Relaxed structures from a DFT study of As on Zn's site in ZnSe (F-43m)

They can include metastable forms and reference structures, such as a clean host or a free molecule. Learned potentials proposed many of the starting structures, and made any amorphous part.

A periodic cell (AsSe27Zn26, charge +3), relaxed in r2SCAN:
54
Lattice="-8.4998 0 8.4998 0 8.4998 8.4998 -8.4998 8.4998 0" pbc="T T T"
Zn -2.905 2.91 0.099
Zn -5.607 5.607 0.11
Zn -5.654 2.836 2.838
Zn -2.843 5.651 2.843
Zn -2.904 0.112 2.904
Zn -0.115 2.917 2.917
Zn -8.387 5.61 2.89
Zn -5.599 8.393 2.903
Se -4.248 4.234 4.252
Se -7.082 7.082 4.28
Se -9.904 9.901 4.279
Zn -5.6 0.109 5.602
Zn -8.381 2.924 5.576
Zn -0.112 5.606 5.608
Zn -2.902 8.393 5.593
Zn -2.843 2.835 5.663
Zn -11.321 5.7 5.679
Zn -5.653 5.653 5.659
Zn -8.498 8.498 5.706
Zn -5.694 11.323 5.692
Se -7.089 4.267 7.095
Se -9.917 7.078 7.085
Se -4.271 7.085 7.086
Se -12.728 9.902 7.101
Se -7.083 9.908 7.086
Se -9.909 12.714 7.092
Zn -5.595 2.908 8.4
Zn -2.893 5.605 8.39
As -8.504 0.027 8.497
Zn -8.499 5.71 8.499
Zn -11.297 8.499 8.502
Zn -5.704 8.498 8.498
Zn -8.499 11.297 8.501
Se -9.907 4.267 9.905
Se -12.723 7.082 9.917
Se -7.082 7.078 9.917
Se -15.605 9.881 9.907
Se -9.915 9.908 9.916
Se -4.269 9.903 9.9
Se -7.086 12.715 9.912
Se -12.739 12.757 9.935
Se -9.864 15.613 9.874
Zn -5.681 5.696 11.32
Zn -8.501 8.5 11.294
Zn -11.308 11.323 11.304
Se -9.912 7.083 12.723
Se -12.75 9.942 12.749
Se -7.091 9.902 12.724
Se -9.936 12.761 12.736
Se -15.564 12.758 12.762
Se -12.751 15.574 12.751
Se -9.894 9.89 15.591
Se -12.76 12.759 15.564
Se -15.63 15.612 15.634

A periodic cell (AsSe27Zn26, charge +1), relaxed in r2SCAN:
54
Lattice="-8.4998 0 8.4998 0 8.4998 8.4998 -8.4998 8.4998 0" pbc="T T T"
Zn -2.863 2.867 0.07
Zn -5.674 2.872 2.824
Zn -2.849 5.688 2.841
Zn -5.652 8.471 2.848
Zn -2.911 0.057 2.911
Zn -0.064 2.875 2.869
Zn -8.502 5.638 2.873
Se -4.248 4.257 4.25
Se -7.097 7.085 4.251
Se -9.922 9.919 4.272
Zn -5.589 0.061 5.588
Zn -8.432 2.86 5.641
Zn -2.823 2.868 5.671
Zn -11.32 5.665 5.678
Zn -5.658 5.685 5.65
Zn -8.5 8.507 5.68
Zn -2.847 8.458 5.654
Zn -5.671 11.323 5.673
Se -7.079 4.275 7.08
Se -9.917 7.082 7.08
Se -4.258 7.082 7.097
Se -12.725 9.923 7.074
Se -7.086 9.918 7.088
Se -9.905 12.767 7.094
Zn -5.629 2.875 8.434
Zn -14.127 5.639 8.5
Zn -2.88 5.631 8.491
Zn -8.5 5.692 8.497
Zn -11.318 8.508 8.496
Zn -5.682 8.509 8.501
Zn -8.499 11.337 8.5
As -8.479 16.909 8.519
Se -9.92 4.278 9.921
Se -12.748 7.089 9.9
Se -7.082 7.082 9.917
Se -9.913 9.918 9.913
Se -4.274 9.919 9.927
Se -15.559 9.991 9.938
Se -12.766 12.724 9.932
Se -7.095 12.771 9.906
Se -10.082 15.514 10.064
Zn -5.681 5.67 11.32
Zn -8.499 8.508 11.315
Zn -11.329 11.321 11.329
Se -9.904 7.085 12.743
Se -7.074 9.92 12.724
Se -15.568 12.725 12.735
Se -12.745 9.906 12.756
Se -9.925 12.716 12.773
Se -12.749 15.54 12.751
Zn -8.507 5.634 14.121
Se -15.434 15.517 15.421
Se -9.917 9.948 15.588
Se -12.728 12.719 15.575

A periodic cell (AsSe27Zn26, charge -1), relaxed in r2SCAN:
54
Lattice="-8.4998 0 8.4998 0 8.4998 8.4998 -8.4998 8.4998 0" pbc="T T T"
Zn -2.81 2.83 0.082
Zn -5.708 2.904 2.844
Zn -8.533 5.67 2.977
Zn -11.39 8.629 3.042
Se -4.251 4.28 4.253
Se -7.069 7.125 4.26
Se -9.864 9.994 4.299
Zn -2.85 2.858 5.683
Zn -11.302 5.658 5.712
Zn -5.7 5.673 5.668
Zn -8.485 8.53 5.691
Zn -14.117 8.573 5.699
Zn -8.445 2.791 5.779
Se -4.304 7.128 7.044
Se -9.838 12.714 7.009
Se -7.046 4.249 7.128
Se -9.889 7.098 7.112
Se -7.058 9.934 7.124
Se -12.738 9.966 7.122
Zn -2.312 6.182 8.025
As -0.491 7.81 8.29
Zn -14.144 5.68 8.484
Zn -8.464 5.683 8.517
Zn -11.324 8.536 8.5
Zn -5.656 8.519 8.548
Zn -8.493 11.356 8.527
Zn -14.115 11.4 8.69
Se -15.597 9.946 9.834
Se -12.624 12.847 9.83
Se -9.893 4.267 9.946
Se -12.762 7.11 9.907
Se -9.902 9.933 9.937
Se -7.12 12.825 9.936
Se -7.05 7.085 9.959
Se -4.265 9.94 9.991
Se -10.306 15.366 10.384
Zn -11.34 5.708 11.315
Zn -8.494 8.513 11.343
Zn -14.232 8.607 11.259
Zn -16.892 11.319 11.277
Zn -11.37 11.426 11.302
Zn -14.031 14.143 11.291
Se -9.916 7.084 12.748
Se -12.759 9.946 12.697
Se -15.488 12.716 12.68
Se -7.071 9.928 12.768
Se -9.895 12.655 12.874
Se -12.761 15.58 12.86
Zn -8.442 5.591 14.033
Zn -11.401 8.531 14.107
Zn -14.139 11.334 14.168
Se -15.465 15.465 15.384
Se -9.974 9.857 15.605
Se -12.713 12.705 15.625

A periodic cell (AsSe27Zn26, charge -3), relaxed in r2SCAN:
54
Lattice="-8.4998 0 8.4998 0 8.4998 8.4998 -8.4998 8.4998 0" pbc="T T T"
Zn -5.658 2.856 2.849
Zn -3.123 0.391 3.127
Se -4.225 4.287 4.239
Se -7.038 7.096 4.168
Se -9.844 10.042 4.253
Zn -8.464 8.501 5.57
Zn -2.835 2.851 5.664
Zn -5.652 5.753 5.662
Zn -5.914 0.056 5.926
Se -9.885 7.107 7.022
Se -6.994 9.878 7.012
Se -9.834 12.648 6.988
Se -7.037 4.28 7.053
Se -4.153 7.088 7.057
Se -12.757 9.956 7.093
Zn -11.207 2.86 8.385
Zn -8.435 5.714 8.45
Zn -8.425 11.295 8.434
Zn -10.963 14.334 8.447
Zn -11.323 8.521 8.457
Zn -5.558 8.499 8.475
Zn -14.163 11.363 8.6
As -9.199 15.743 9.197
Se -15.607 9.907 9.808
Se -6.978 12.65 9.844
Se -12.662 12.771 9.816
Se -9.868 4.309 9.889
Se -12.736 7.088 9.872
Se -7.005 7.108 9.904
Se -9.869 9.903 9.884
Se -4.246 10.047 9.856
Zn -8.417 14.363 10.96
Se -10.94 15.344 10.957
Zn -8.368 2.861 11.226
Zn -14.187 8.622 11.25
Zn -11.298 5.723 11.308
Zn -8.449 8.517 11.337
Zn -11.278 11.419 11.306
Zn -13.965 14.242 11.304
Se -12.664 9.918 12.696
Se -15.479 12.762 12.674
Se -9.787 12.77 12.681
Se -9.855 7.079 12.753
Se -7.081 9.955 12.771
Se -13.031 15.688 13.056
Zn -11.284 14.227 13.984
Zn -14.08 11.346 14.104
Zn -16.88 14.135 14.15
Zn -11.222 8.611 14.216
Zn -8.588 11.357 14.179
Se -12.659 12.765 15.506
Se -9.782 9.9 15.636
Se -15.703 15.546 15.713
Zn -14.143 14.145 16.899

A periodic cell (AsSe27Zn26, charge -2, atomic moments summing to 0.6 μB), relaxed in r2SCAN:
54
Lattice="-8.4998 0 8.4998 0 8.4998 8.4998 -8.4998 8.4998 0" pbc="T T T"
Zn -8.406 5.94 2.61
Zn -5.685 2.882 2.852
Zn -3.02 0.265 3.05
Se -7.039 7.14 4.244
Se -4.239 4.289 4.254
Se -9.887 10.014 4.294
Zn -5.719 0.091 5.743
Zn -2.847 2.882 5.705
Zn -5.671 5.695 5.681
Zn -8.494 8.521 5.651
Se -4.224 7.155 7.033
Se -9.866 12.738 7.041
Se -7.065 4.261 7.082
Se -9.909 7.098 7.064
Se -7.045 9.924 7.069
Se -12.752 9.967 7.114
Zn -2.432 6.109 8.284
Zn -11.221 2.819 8.429
Zn -8.466 5.694 8.481
Zn -11.325 8.533 8.488
Zn -5.623 8.522 8.512
Zn -8.47 11.346 8.485
Zn -14.224 11.333 8.632
As -8.812 15.694 8.9
Se -15.668 9.851 9.833
Se -12.733 12.759 9.813
Se -9.896 4.286 9.916
Se -12.743 7.101 9.903
Se -7.046 7.101 9.921
Se -9.896 9.938 9.908
Se -4.264 10.012 9.908
Se -7.033 12.74 9.886
Se -10.699 15.259 10.681
Zn -16.916 11.324 11.248
Zn -11.311 5.723 11.327
Zn -8.473 8.534 11.333
Zn -14.192 8.627 11.271
Zn -11.331 11.464 11.306
Zn -14.068 14.148 11.287
Se -12.697 9.947 12.7
Se -15.529 12.726 12.689
Se -9.81 12.743 12.741
Se -9.879 7.099 12.755
Se -7.087 9.963 12.762
Se -12.882 15.618 12.89
Zn -14.117 11.342 14.126
Zn -16.917 14.141 14.113
Zn -11.283 14.163 14.076
Zn -11.256 8.642 14.18
Zn -8.587 11.326 14.236
Se -12.667 12.718 15.542
Se -15.481 15.508 15.507
Se -9.809 9.847 15.673
Zn -14.087 14.138 16.936

A periodic cell (AsSe27Zn26, atomic moments summing to 0.6 μB), relaxed in r2SCAN:
54
Lattice="-8.4998 0 8.4998 0 8.4998 8.4998 -8.4998 8.4998 0" pbc="T T T"
As -8.089 7.981 0.408
Zn -5.702 2.905 2.799
Zn -0.075 2.886 2.829
Zn -2.954 0.097 2.879
Se -4.267 4.286 4.233
Se -7.113 7.107 4.239
Se -9.946 9.942 4.251
Zn -5.617 0.1 5.547
Zn -5.685 5.706 5.649
Zn -2.838 2.898 5.658
Zn -8.519 8.527 5.664
Se -7.11 4.274 7.05
Se -9.934 7.093 7.064
Se -4.269 7.111 7.07
Se -12.744 9.945 7.053
Se -7.1 9.938 7.073
Se -9.92 12.802 7.079
Zn -5.667 2.889 8.423
Zn -8.514 5.688 8.487
Zn -2.914 5.663 8.48
Zn -11.334 8.527 8.479
Zn -5.683 8.525 8.495
Zn -8.513 11.362 8.486
Se -9.949 4.274 9.89
Se -12.757 7.106 9.889
Se -7.1 7.097 9.902
Se -9.927 9.937 9.901
Se -4.288 9.972 9.892
Se -12.783 12.728 9.915
Se -7.117 12.811 9.883
Se -15.508 10.019 9.984
Se -10.155 15.485 10.112
Zn -11.347 5.706 11.318
Zn -5.697 5.675 11.304
Zn -8.507 8.524 11.318
Zn -11.346 11.34 11.337
Zn -14.138 8.507 11.36
Zn -8.541 14.154 11.377
Se -9.928 7.112 12.735
Se -7.107 9.97 12.713
Se -15.586 12.726 12.717
Se -12.773 15.564 12.727
Se -12.722 9.907 12.777
Se -9.928 12.71 12.783
Zn -8.516 5.666 14.09
Zn -11.271 8.564 14.23
Zn -14.162 11.34 14.153
Zn -8.559 11.288 14.222
Zn -11.345 14.164 14.153
Se -15.379 15.487 15.351
Se -12.716 12.709 15.57
Se -9.813 9.83 15.688
Zn -11.28 11.29 16.938
Zn -14.118 14.15 16.965

A periodic cell (AsSe27Zn26, charge +2, atomic moments summing to 0.7 μB), relaxed in r2SCAN:
54
Lattice="-8.4998 0 8.4998 0 8.4998 8.4998 -8.4998 8.4998 0" pbc="T T T"
Zn -2.884 2.89 0.084
Zn -5.613 5.619 0.051
Zn -5.66 2.848 2.836
Zn -2.844 5.668 2.844
Zn -2.89 0.075 2.893
Zn -0.084 2.891 2.89
Zn -8.434 5.623 2.874
Zn -5.625 8.43 2.87
Se -4.245 4.245 4.25
Se -7.085 7.082 4.265
Se -9.912 9.911 4.273
Zn -5.595 0.066 5.596
Zn -8.408 2.886 5.61
Zn -0.053 5.616 5.612
Zn -2.869 8.426 5.622
Zn -2.837 2.848 5.666
Zn -11.31 5.678 5.674
Zn -5.651 5.667 5.654
Zn -8.497 8.502 5.688
Zn -5.676 11.314 5.676
Se -7.08 4.273 7.084
Se -9.911 7.08 7.082
Se -4.26 7.083 7.088
Se -12.726 9.907 7.084
Se -7.081 9.911 7.083
Se -9.905 12.735 7.087
Zn -5.609 2.889 8.415
Zn -2.875 5.621 8.436
Zn -8.498 5.696 8.498
Zn -11.307 8.501 8.497
Zn -5.686 8.503 8.497
Zn -8.496 11.314 8.498
As -8.488 16.978 8.498
Se -9.913 4.272 9.915
Se -12.732 7.082 9.908
Se -7.079 7.081 9.912
Se -9.909 9.909 9.912
Se -4.267 9.911 9.914
Se -15.559 9.96 9.939
Se -12.743 12.74 9.928
Se -7.083 12.734 9.908
Se -9.978 15.542 9.978
Zn -5.675 5.679 11.311
Zn -8.496 8.501 11.306
Zn -11.314 11.317 11.313
Se -9.905 7.081 12.732
Se -12.743 9.919 12.746
Se -7.078 9.906 12.725
Se -15.557 12.738 12.744
Se -9.924 12.738 12.746
Se -12.74 15.553 12.742
Se -15.507 15.532 15.505
Se -9.928 9.946 15.567
Se -12.741 12.737 15.56

A periodic cell (AsSe27Zn26, charge -1), relaxed in r2SCAN:
54
Lattice="-8.4998 0 8.4998 0 8.4998 8.4998 -8.4998 8.4998 0" pbc="T T T"
Zn -5.697 2.917 2.782
Zn -8.522 5.749 2.804
Zn -2.885 0.09 2.873
Se -4.258 4.285 4.216
Se -7.085 7.132 4.204
Se -9.907 9.962 4.235
Zn -5.604 0.085 5.583
Zn -2.83 2.879 5.645
Zn -8.437 2.967 5.63
Zn -5.706 5.705 5.61
Zn -8.495 8.526 5.639
Zn -11.316 5.68 5.654
Zn -2.292 7.912 6.183
Se -7.038 4.284 7.092
Se -4.328 7.01 7.129
Se -9.902 7.099 7.068
Se -7.074 9.94 7.06
Se -12.738 9.953 7.063
Se -9.915 12.785 7.057
As -0.554 8.113 7.924
Zn -11.34 2.97 8.539
Zn -14.167 5.748 8.453
Zn -8.485 5.694 8.487
Zn -11.329 8.524 8.478
Zn -5.668 8.546 8.49
Zn -8.504 11.364 8.461
Zn -11.46 14.058 8.534
Zn -14.221 11.286 8.559
Se -9.881 4.287 9.937
Se -12.764 7.129 9.888
Se -7.052 7.098 9.912
Se -15.599 9.863 9.868
Se -9.906 9.94 9.895
Se -4.26 9.979 9.9
Se -7.111 12.827 9.863
Se -12.778 12.64 9.972
Se -10.169 15.496 10.007
Zn -16.906 11.291 11.246
Zn -11.362 5.706 11.274
Zn -8.481 8.54 11.296
Zn -14.13 8.687 11.338
Zn -14.155 14.148 11.322
Zn -11.374 11.248 11.429
Se -9.839 7.011 12.649
Se -7.08 9.974 12.712
Se -15.499 12.637 12.702
Se -9.909 12.789 12.699
Se -12.739 15.589 12.73
Se -12.613 9.752 12.858
Zn -16.933 14.062 14.02
Zn -14.033 11.249 14.1
Se -15.459 15.498 15.312
Se -10.088 10.244 15.388
Se -12.767 12.794 15.566

A periodic cell (AsSe64Zn63, charge +1), relaxed in r2SCAN:
128
Lattice="-11.333 0 11.333 0 11.333 11.333 -11.333 11.333 0" pbc="T T T"
Zn -5.658 5.657 0.01
Zn -8.444 8.449 0.011
Zn -2.884 2.879 0.061
Zn -5.687 2.858 2.847
Zn -8.498 5.675 2.836
Zn -2.849 5.689 2.846
Zn -5.66 8.496 2.838
Zn -2.916 0.038 2.915
Zn -0.054 2.885 2.888
Zn -11.323 8.449 2.89
Zn -8.461 11.291 2.872
Se -7.085 7.089 4.248
Se -4.255 4.26 4.253
Se -9.926 9.915 4.258
Se -12.761 12.753 4.27
Zn -8.486 2.859 5.646
Zn -5.666 0.014 5.666
Zn -2.848 2.858 5.683
Zn -11.323 5.656 5.676
Zn -5.668 5.682 5.665
Zn -0.011 5.659 5.66
Zn -14.167 8.493 5.685
Zn -8.495 8.496 5.673
Zn -2.842 8.495 5.656
Zn -11.337 11.335 5.69
Zn -5.664 11.317 5.669
Zn -8.502 14.157 5.676
Se -7.079 4.26 7.077
Se -9.919 7.085 7.083
Se -4.25 7.088 7.083
Se -12.753 9.914 7.088
Se -7.088 9.915 7.087
Se -9.919 12.749 7.089
Se -15.582 12.755 7.083
Se -12.751 15.587 7.088
Zn -8.418 0.04 8.417
Zn -0.017 8.445 8.44
Zn -11.273 2.878 8.451
Zn -5.648 2.858 8.484
Zn -14.16 5.664 8.507
Zn -8.487 5.688 8.484
Zn -2.839 5.671 8.493
Zn -16.982 8.494 8.499
Zn -11.331 8.504 8.502
Zn -5.678 8.494 8.491
Zn -14.166 11.341 8.5
Zn -8.506 11.331 8.504
Zn -2.869 11.282 8.465
Zn -11.339 14.167 8.504
Zn -5.673 14.154 8.505
Zn -8.498 16.977 8.498
Se -9.912 4.27 9.914
Se -12.752 7.085 9.914
Se -7.084 7.084 9.918
Se -15.578 9.914 9.912
Se -9.918 9.914 9.917
Se -4.263 9.912 9.925
Se -12.749 12.748 9.916
Se -7.091 12.749 9.919
Se -18.394 12.753 9.904
Se -15.577 15.587 9.915
Se -9.919 15.579 9.918
Se -12.748 18.419 9.918
Zn -8.444 2.886 11.278
Zn -11.333 5.696 11.333
Zn -5.673 5.659 11.323
Zn -2.894 8.444 11.317
Zn -14.164 8.505 11.335
Zn -8.504 8.503 11.33
Zn -16.976 11.335 11.329
Zn -11.334 11.334 11.332
Zn -5.694 11.334 11.336
Zn -14.162 14.167 11.327
Zn -8.506 14.167 11.338
Zn -11.334 16.988 11.332
As -11.325 22.625 11.341
Se -15.583 7.086 12.747
Se -18.408 9.915 12.741
Se -12.749 9.915 12.748
Se -15.576 12.75 12.747
Se -9.917 12.747 12.749
Se -12.748 15.578 12.747
Se -7.091 15.587 12.75
Se -9.922 18.422 12.745
Se -12.752 4.27 12.754
Se -9.914 7.084 12.752
Se -7.089 9.912 12.754
Se -21.197 12.827 12.801
Se -4.274 12.751 12.762
Se -18.41 15.579 12.755
Se -15.605 18.387 12.765
Se -12.885 21.162 12.875
Zn -8.505 5.668 14.161
Zn -11.336 8.504 14.162
Zn -5.684 8.494 14.167
Zn -14.162 11.331 14.16
Zn -8.501 11.34 14.165
Zn -16.99 14.157 14.164
Zn -11.329 14.166 14.161
Zn -14.168 16.977 14.169
Se -12.748 7.084 15.582
Se -15.579 9.916 15.578
Se -9.913 9.912 15.577
Se -18.41 12.745 15.59
Se -12.748 12.749 15.575
Se -7.084 12.754 15.582
Se -21.243 15.58 15.59
Se -15.584 15.565 15.589
Se -9.916 15.587 15.575
Se -18.418 18.398 15.582
Se -12.763 18.386 15.606
Se -15.608 21.227 15.61
Zn -8.499 8.495 16.983
Zn -11.33 11.334 16.973
Zn -14.162 14.154 16.994
Zn -16.999 16.989 17
Se -12.742 9.913 18.404
Se -15.582 12.741 18.418
Se -9.905 12.751 18.392
Se -18.41 15.565 18.416
Se -12.752 15.573 18.417
Se -21.235 18.387 18.395
Se -15.579 18.396 18.421
Se -18.39 21.227 18.391
Se -21.124 21.164 21.115
Se -12.785 12.805 21.215
Se -15.583 15.573 21.248
Se -18.394 18.387 21.236

A periodic cell (AsSe64Zn63, charge -1), relaxed in r2SCAN:
128
Lattice="-11.333 0 11.333 0 11.333 11.333 -11.333 11.333 0" pbc="T T T"
Zn -2.838 2.848 0.042
Zn -5.663 5.656 0.007
Zn -8.471 8.486 0.024
Zn -5.667 2.83 2.846
Zn -8.509 5.671 2.842
Zn -2.829 5.657 2.833
Zn -5.679 8.503 2.826
Zn -11.301 8.474 2.956
Zn -14.203 11.384 2.979
Se -4.249 4.247 4.259
Se -7.082 7.079 4.256
Se -9.875 9.942 4.271
Se -12.72 12.799 4.281
Zn -5.689 11.321 5.639
Zn -11.337 16.965 5.639
Zn -8.496 2.834 5.674
Zn -11.338 5.65 5.7
Zn -5.671 5.661 5.67
Zn -8.496 8.505 5.675
Zn -17.006 11.327 5.702
Zn -11.328 11.338 5.668
Zn -14.163 14.174 5.683
Se -7.08 4.246 7.091
Se -9.902 7.072 7.094
Se -4.25 7.072 7.076
Se -12.746 9.915 7.088
Se -7.074 9.905 7.087
Se -15.589 12.761 7.096
Se -9.902 12.756 7.092
Se -12.754 15.585 7.091
Zn -11.295 2.848 8.518
Zn -2.869 5.642 8.5
Zn -14.164 5.663 8.511
Zn -8.49 5.664 8.522
Zn -16.991 8.489 8.509
Zn -11.324 8.498 8.498
Zn -5.685 8.456 8.499
Zn -14.168 11.341 8.497
Zn -8.486 11.332 8.503
Zn -19.787 11.36 8.498
Zn -16.999 14.175 8.524
Zn -11.329 14.175 8.502
Se -4.312 9.953 9.845
Se -12.701 18.35 9.836
Se -9.889 4.243 9.939
Se -12.739 7.077 9.923
Se -7.067 7.053 9.936
Se -15.581 9.917 9.921
Se -9.901 9.907 9.925
Se -7.067 12.746 9.928
Se -18.414 12.769 9.938
Se -12.752 12.756 9.922
Se -15.602 15.591 9.935
Se -9.912 15.591 9.925
Zn -2.26 9.066 10.765
As -0.506 10.783 11.024
Zn -11.32 5.656 11.341
Zn -14.163 8.498 11.334
Zn -8.469 8.491 11.338
Zn -17.004 11.339 11.337
Zn -11.329 11.333 11.332
Zn -14.169 14.191 11.335
Zn -8.496 14.167 11.331
Zn -5.659 11.325 11.365
Zn -19.83 14.165 11.426
Zn -16.942 17.05 11.428
Zn -11.338 17.004 11.356
Se -15.497 18.498 12.638
Se -21.239 12.774 12.733
Se -12.731 4.242 12.77
Se -15.581 7.079 12.756
Se -9.893 7.07 12.755
Se -18.424 9.932 12.762
Se -12.743 9.909 12.758
Se -7.059 9.896 12.772
Se -9.911 12.747 12.756
Se -4.239 12.74 12.784
Se -15.583 12.758 12.751
Se -18.38 15.603 12.757
Se -12.763 15.601 12.766
Se -7.086 15.58 12.764
Se -9.927 18.432 12.772
Se -13.023 21.009 13.123
Zn -19.864 11.429 14.131
Zn -22.57 14.15 14.141
Zn -14.236 17.09 14.107
Zn -16.906 19.761 14.109
Zn -11.314 8.486 14.166
Zn -14.172 11.34 14.163
Zn -8.481 11.326 14.167
Zn -16.995 14.186 14.176
Zn -11.339 14.18 14.16
Zn -19.794 16.994 14.175
Se -12.748 7.073 15.58
Se -15.585 9.906 15.576
Se -9.904 9.91 15.585
Se -12.745 12.749 15.581
Se -7.078 12.744 15.6
Se -18.403 12.757 15.582
Se -21.223 15.591 15.587
Se -15.567 15.61 15.563
Se -9.917 15.579 15.595
Se -18.373 18.42 15.564
Se -12.758 18.361 15.634
Se -15.633 21.234 15.64
Zn -14.165 8.495 16.991
Zn -11.335 11.323 17
Zn -19.815 14.172 16.997
Zn -14.161 14.201 16.968
Zn -16.986 17.001 16.991
Zn -19.785 19.827 16.967
Zn -14.165 19.83 17
Se -15.631 12.792 18.329
Se -21.197 18.354 18.322
Se -12.754 9.902 18.407
Se -9.911 12.74 18.423
Se -18.401 15.586 18.416
Se -12.746 15.566 18.438
Se -15.577 18.406 18.429
Se -18.406 21.237 18.426
Zn -14.266 11.359 19.725
Zn -22.627 19.728 19.716
Zn -16.997 14.167 19.83
Zn -19.825 16.997 19.828
Se -12.892 12.817 21.123
Se -21.134 21.088 21.076
Se -15.583 15.575 21.261
Se -18.402 18.395 21.258

A periodic cell (AsSe64Zn63, charge -2, atomic moments summing to 0.6 μB), relaxed in r2SCAN:
128
Lattice="-11.333 0 11.333 0 11.333 11.333 -11.333 11.333 0" pbc="T T T"
Zn -5.642 5.646 0.003
Zn -11.243 8.747 2.61
Zn -5.699 2.868 2.852
Zn -3.044 0.224 3.062
Se -9.902 9.97 4.245
Se -4.266 4.278 4.266
Se -7.1 7.103 4.252
Se -12.743 12.835 4.295
Zn -0.005 5.647 5.645
Zn -8.532 2.853 5.687
Zn -2.856 2.866 5.699
Zn -5.686 5.699 5.68
Zn -8.531 8.524 5.663
Zn -11.359 11.337 5.656
Zn -5.769 0.025 5.767
Se -7.097 4.273 7.096
Se -9.931 7.096 7.084
Se -4.255 7.101 7.091
Se -12.769 9.918 7.07
Se -7.087 9.918 7.088
Se -9.915 12.746 7.076
Se -15.607 12.771 7.112
Se -12.753 15.586 7.095
Zn -8.518 0.041 8.522
Zn -5.691 2.852 8.532
Zn -8.517 5.699 8.518
Zn -2.856 5.657 8.506
Zn -11.342 8.519 8.489
Zn -5.663 8.514 8.528
Zn -14.172 11.337 8.492
Zn -8.496 11.346 8.499
Zn -11.326 14.161 8.492
Se -9.922 4.271 9.922
Se -12.756 7.101 9.914
Se -7.082 7.091 9.932
Se -15.589 9.927 9.918
Se -9.916 9.926 9.915
Se -4.243 9.978 9.886
Se -7.07 12.745 9.918
Se -18.439 12.78 9.945
Se -12.75 12.75 9.913
Se -15.6 15.584 9.931
Se -9.904 15.566 9.904
Se -12.725 18.361 9.865
Zn -2.439 8.9 11.103
Zn -11.337 5.678 11.338
Zn -14.17 8.513 11.332
Zn -8.487 8.52 11.338
Zn -17.032 11.337 11.338
Zn -11.33 11.343 11.328
Zn -14.162 14.183 11.336
Zn -8.491 14.161 11.324
Zn -11.331 16.986 11.326
Zn -5.644 11.336 11.364
Zn -19.909 14.157 11.415
Zn -17.01 16.998 11.398
As -11.672 21.394 11.726
Se -18.447 9.921 12.748
Se -12.75 9.93 12.75
Se -21.33 12.715 12.685
Se -15.587 12.755 12.747
Se -9.914 12.752 12.747
Se -15.571 18.419 12.662
Se -9.89 18.379 12.729
Se -12.757 4.273 12.759
Se -15.59 7.098 12.753
Se -9.913 7.102 12.755
Se -7.067 9.917 12.766
Se -4.286 12.831 12.754
Se -18.439 15.575 12.77
Se -12.761 15.594 12.757
Se -7.097 15.591 12.752
Se -13.521 20.894 13.493
Zn -19.888 11.438 14.108
Zn -22.608 14.153 14.102
Zn -16.922 19.797 14.131
Zn -14.168 5.682 14.167
Zn -17.022 8.528 14.158
Zn -11.331 8.513 14.168
Zn -8.49 11.338 14.166
Zn -14.17 11.355 14.168
Zn -16.998 14.187 14.177
Zn -11.339 14.184 14.158
Zn -19.831 17.006 14.182
Zn -8.516 16.999 14.175
Zn -14.186 17.098 14.154
Se -12.753 7.098 15.588
Se -15.584 9.923 15.581
Se -9.916 9.928 15.587
Se -18.407 12.752 15.582
Se -12.746 12.757 15.585
Se -7.111 12.773 15.604
Se -21.252 15.577 15.58
Se -15.57 15.605 15.568
Se -9.93 15.586 15.593
Se -18.4 18.423 15.572
Se -12.678 18.405 15.575
Se -15.74 21.274 15.731
Zn -14.144 19.818 16.921
Zn -14.158 8.532 17.017
Zn -8.487 8.496 16.984
Zn -17.004 11.343 17.002
Zn -11.337 11.338 17.029
Zn -19.829 14.165 16.985
Zn -14.174 14.195 16.992
Zn -16.992 17.003 16.991
Zn -11.381 16.996 17.011
Se -12.747 9.924 18.444
Se -15.584 12.763 18.396
Se -9.942 12.779 18.438
Se -18.404 15.57 18.404
Se -12.763 15.577 18.437
Se -21.225 18.367 18.364
Se -15.57 18.424 18.399
Se -18.463 21.241 18.465
Zn -16.986 14.168 19.829
Zn -19.818 16.988 19.817
Zn -14.18 17.006 19.829
Zn -22.614 19.789 19.797
Zn -16.987 19.827 19.822
Zn -14.114 11.455 19.872
Zn -11.412 14.15 19.913
Se -21.145 21.155 21.141
Se -18.368 18.366 21.23
Se -12.678 12.7 21.335
Se -15.571 15.573 21.254
Zn -14.094 14.143 22.612
Zn -19.805 19.795 22.617
